Relaxed structures: Na2BrI

In Na2BrI, every Na atom was replaced by Li, K or Ag. Each began in the structure of Na2BrI, and the atoms and the lattice relaxed within its symmetry.

Na2BrI (P4/mmm), relaxed in LDA (VASP):
{"group": "P4/mmm", "cell": {"a": 4.288, "c": 6.044}, "sites": [["Br", "1c", 0.5, 0.5, 0], ["I", "1b", 0, 0, 0.5], ["Na", "1a", 0, 0, 0], ["Na", "1d", 0.5, 0.5, 0.5]]}

Na2BrI (P4/mmm), relaxed in vdW-DF3-opt2 (Quantum ESPRESSO):
{"group": "P4/mmm", "cell": {"a": 4.387, "c": 6.187}, "sites": [["Br", "1c", 0.5, 0.5, 0], ["I", "1b", 0, 0, 0.5], ["Na", "1a", 0, 0, 0], ["Na", "1d", 0.5, 0.5, 0.5]]}

Na2BrI (P4/mmm), relaxed in r2SCAN0 (VASP):
{"group": "P4/mmm", "cell": {"a": 4.394, "c": 6.188}, "sites": [["Br", "1c", 0.5, 0.5, 0], ["I", "1b", 0, 0, 0.5], ["Na", "1a", 0, 0, 0], ["Na", "1d", 0.5, 0.5, 0.5]]}

Li2BrI (P4/mmm), unstable to distortion according to a learned potential, relaxed in PBEsol (GPAW):
{"group": "P4/mmm", "cell": {"a": 4.04, "c": 5.677}, "sites": [["Br", "1c", 0.5, 0.5, 0], ["I", "1b", 0, 0, 0.5], ["Li", "1a", 0, 0, 0], ["Li", "1d", 0.5, 0.5, 0.5]]}

Li2BrI (P4/mmm), unstable to distortion according to a learned potential, relaxed in LDA (VASP):
{"group": "P4/mmm", "cell": {"a": 3.963, "c": 5.57}, "sites": [["Br", "1c", 0.5, 0.5, 0], ["I", "1b", 0, 0, 0.5], ["Li", "1a", 0, 0, 0], ["Li", "1d", 0.5, 0.5, 0.5]]}

Li2BrI (P4/mmm), unstable to distortion according to a learned potential, relaxed in r2SCAN (VASP):
{"group": "P4/mmm", "cell": {"a": 4.083, "c": 5.726}, "sites": [["Br", "1c", 0.5, 0.5, 0], ["I", "1b", 0, 0, 0.5], ["Li", "1a", 0, 0, 0], ["Li", "1d", 0.5, 0.5, 0.5]]}

Li2BrI (P4/mmm), unstable to distortion according to a learned potential, relaxed in r2SCAN0 (VASP):
{"group": "P4/mmm", "cell": {"a": 4.063, "c": 5.727}, "sites": [["Br", "1c", 0.5, 0.5, 0], ["I", "1b", 0, 0, 0.5], ["Li", "1a", 0, 0, 0], ["Li", "1d", 0.5, 0.5, 0.5]]}

Li2BrI (P4/mmm), unstable to distortion according to a learned potential, relaxed in HSE06 (VASP):
{"group": "P4/mmm", "cell": {"a": 4.079, "c": 5.727}, "sites": [["Br", "1c", 0.5, 0.5, 0], ["I", "1b", 0, 0, 0.5], ["Li", "1a", 0, 0, 0], ["Li", "1d", 0.5, 0.5, 0.5]]}

Li2BrI (P4/mmm), unstable to distortion according to a learned potential, relaxed in PBEsol+D3 (SIESTA):
{"group": "P4/mmm", "cell": {"a": 3.987, "c": 5.605}, "sites": [["Br", "1c", 0.5, 0.5, 0], ["I", "1b", 0, 0, 0.5], ["Li", "1a", 0, 0, 0], ["Li", "1d", 0.5, 0.5, 0.5]]}

K2BrI (P4/mmm), relaxed in PBEsol (GPAW):
{"group": "P4/mmm", "cell": {"a": 4.801, "c": 6.789}, "sites": [["Br", "1c", 0.5, 0.5, 0], ["I", "1b", 0, 0, 0.5], ["K", "1a", 0, 0, 0], ["K", "1d", 0.5, 0.5, 0.5]]}

K2BrI (P4/mmm), relaxed in LDA (VASP):
{"group": "P4/mmm", "cell": {"a": 4.69, "c": 6.631}, "sites": [["Br", "1c", 0.5, 0.5, 0], ["I", "1b", 0, 0, 0.5], ["K", "1a", 0, 0, 0], ["K", "1d", 0.5, 0.5, 0.5]]}

K2BrI (P4/mmm), relaxed in vdW-DF3-opt2 (Quantum ESPRESSO):
{"group": "P4/mmm", "cell": {"a": 4.808, "c": 6.799}, "sites": [["Br", "1c", 0.5, 0.5, 0], ["I", "1b", 0, 0, 0.5], ["K", "1a", 0, 0, 0], ["K", "1d", 0.5, 0.5, 0.5]]}

K2BrI (P4/mmm), relaxed in r2SCAN (VASP):
{"group": "P4/mmm", "cell": {"a": 4.864, "c": 6.876}, "sites": [["Br", "1c", 0.5, 0.5, 0], ["I", "1b", 0, 0, 0.5], ["K", "1a", 0, 0, 0], ["K", "1d", 0.5, 0.5, 0.5]]}

K2BrI (P4/mmm), relaxed in r2SCAN0 (VASP):
{"group": "P4/mmm", "cell": {"a": 4.85, "c": 6.863}, "sites": [["Br", "1c", 0.5, 0.5, 0], ["I", "1b", 0, 0, 0.5], ["K", "1a", 0, 0, 0], ["K", "1d", 0.5, 0.5, 0.5]]}

K2BrI (P4/mmm), relaxed in HSE06 (VASP):
{"group": "P4/mmm", "cell": {"a": 4.903, "c": 6.934}, "sites": [["Br", "1c", 0.5, 0.5, 0], ["I", "1b", 0, 0, 0.5], ["K", "1a", 0, 0, 0], ["K", "1d", 0.5, 0.5, 0.5]]}

K2BrI (P4/mmm), relaxed in PBEsol+D3 (SIESTA):
{"group": "P4/mmm", "cell": {"a": 4.752, "c": 6.723}, "sites": [["Br", "1c", 0.5, 0.5, 0], ["I", "1b", 0, 0, 0.5], ["K", "1a", 0, 0, 0], ["K", "1d", 0.5, 0.5, 0.5]]}

Ag2BrI (P4/mmm), relaxed in PBEsol (GPAW):
{"group": "P4/mmm", "cell": {"a": 4.154, "c": 5.801}, "sites": [["Ag", "1a", 0, 0, 0], ["Ag", "1d", 0.5, 0.5, 0.5], ["Br", "1c", 0.5, 0.5, 0], ["I", "1b", 0, 0, 0.5]]}

Ag2BrI (P4/mmm), relaxed in LDA (VASP):
{"group": "P4/mmm", "cell": {"a": 4.088, "c": 5.713}, "sites": [["Ag", "1a", 0, 0, 0], ["Ag", "1d", 0.5, 0.5, 0.5], ["Br", "1c", 0.5, 0.5, 0], ["I", "1b", 0, 0, 0.5]]}

Ag2BrI (P4/mmm), relaxed in r2SCAN0 (VASP):
{"group": "P4/mmm", "cell": {"a": 4.231, "c": 5.938}, "sites": [["Ag", "1a", 0, 0, 0], ["Ag", "1d", 0.5, 0.5, 0.5], ["Br", "1c", 0.5, 0.5, 0], ["I", "1b", 0, 0, 0.5]]}

Ag2BrI (P4/mmm), relaxed in HSE06 (VASP):
{"group": "P4/mmm", "cell": {"a": 4.257, "c": 5.952}, "sites": [["Ag", "1a", 0, 0, 0], ["Ag", "1d", 0.5, 0.5, 0.5], ["Br", "1c", 0.5, 0.5, 0], ["I", "1b", 0, 0, 0.5]]}

Ag2BrI (P4/mmm), relaxed in PBEsol+D3 (SIESTA):
{"group": "P4/mmm", "cell": {"a": 4.094, "c": 5.738}, "sites": [["Ag", "1a", 0, 0, 0], ["Ag", "1d", 0.5, 0.5, 0.5], ["Br", "1c", 0.5, 0.5, 0], ["I", "1b", 0, 0, 0.5]]}

Ag2BrI (P4/mmm), held on the lattice of Na2BrI, relaxed in PBEsol (GPAW):
{"group": "P4/mmm", "cell": {"a": 4.383, "c": 6.182}, "sites": [["Ag", "1a", 0, 0, 0], ["Ag", "1d", 0.5, 0.5, 0.5], ["Br", "1c", 0.5, 0.5, 0], ["I", "1b", 0, 0, 0.5]]}

Ag2BrI (P4/mmm), held on the lattice of Na2BrI, relaxed in LDA (VASP):
{"group": "P4/mmm", "cell": {"a": 4.287, "c": 6.045}, "sites": [["Ag", "1a", 0, 0, 0], ["Ag", "1d", 0.5, 0.5, 0.5], ["Br", "1c", 0.5, 0.5, 0], ["I", "1b", 0, 0, 0.5]]}

Ag2BrI (P4/mmm), held on the lattice of Na2BrI, relaxed in r2SCAN (VASP):
{"group": "P4/mmm", "cell": {"a": 4.403, "c": 6.221}, "sites": [["Ag", "1a", 0, 0, 0], ["Ag", "1d", 0.5, 0.5, 0.5], ["Br", "1c", 0.5, 0.5, 0], ["I", "1b", 0, 0, 0.5]]}

Ag2BrI (P4/mmm), held on the lattice of Na2BrI, relaxed in r2SCAN0 (VASP):
{"group": "P4/mmm", "cell": {"a": 4.39, "c": 6.193}, "sites": [["Ag", "1a", 0, 0, 0], ["Ag", "1d", 0.5, 0.5, 0.5], ["Br", "1c", 0.5, 0.5, 0], ["I", "1b", 0, 0, 0.5]]}

Ag2BrI (P4/mmm), held on the lattice of Na2BrI, relaxed in HSE06 (VASP):
{"group": "P4/mmm", "cell": {"a": 4.442, "c": 6.263}, "sites": [["Ag", "1a", 0, 0, 0], ["Ag", "1d", 0.5, 0.5, 0.5], ["Br", "1c", 0.5, 0.5, 0], ["I", "1b", 0, 0, 0.5]]}

Ag2BrI (P4/mmm), held on the lattice of Na2BrI, relaxed in PBEsol+D3 (SIESTA):
{"group": "P4/mmm", "cell": {"a": 4.319, "c": 6.09}, "sites": [["Ag", "1a", 0, 0, 0], ["Ag", "1d", 0.5, 0.5, 0.5], ["Br", "1c", 0.5, 0.5, 0], ["I", "1b", 0, 0, 0.5]]}
